Relaxed structures: LiRuGa2

In LiRuGa2, every Ga atom was replaced by Al or In. Each began in the structure of LiRuGa2, and the atoms and the lattice relaxed within its symmetry.

LiRuGa2 (Fm-3m), relaxed in LDA (Quantum ESPRESSO):
{"group": "Fm-3m", "cell": {"a": 5.917}, "sites": [["Ga", "8c", 0.25, 0.25, 0.25], ["Li", "4b", 0, 0, 0.5], ["Ru", "4a", 0, 0, 0]]}

LiRuAl2 (Fm-3m), relaxed in LDA (Quantum ESPRESSO):
{"group": "Fm-3m", "cell": {"a": 5.924}, "sites": [["Al", "8c", 0.25, 0.25, 0.25], ["Li", "4b", 0, 0, 0.5], ["Ru", "4a", 0, 0, 0]]}

LiRuIn2 (Fm-3m), relaxed in LDA (Quantum ESPRESSO):
{"group": "Fm-3m", "cell": {"a": 6.352}, "sites": [["In", "8c", 0.25, 0.25, 0.25], ["Li", "4b", 0, 0, 0.5], ["Ru", "4a", 0, 0, 0]]}

LiRuAl2 (Fm-3m), held on the lattice of LiRuGa2, relaxed in PBEsol (VASP):
{"group": "Fm-3m", "cell": {"a": 5.983}, "sites": [["Al", "8c", 0.25, 0.25, 0.25], ["Li", "4b", 0, 0, 0.5], ["Ru", "4a", 0, 0, 0]]}

LiRuAl2 (Fm-3m), held on the lattice of LiRuGa2, relaxed in LDA (Quantum ESPRESSO):
{"group": "Fm-3m", "cell": {"a": 5.917}, "sites": [["Al", "8c", 0.25, 0.25, 0.25], ["Li", "4b", 0, 0, 0.5], ["Ru", "4a", 0, 0, 0]]}
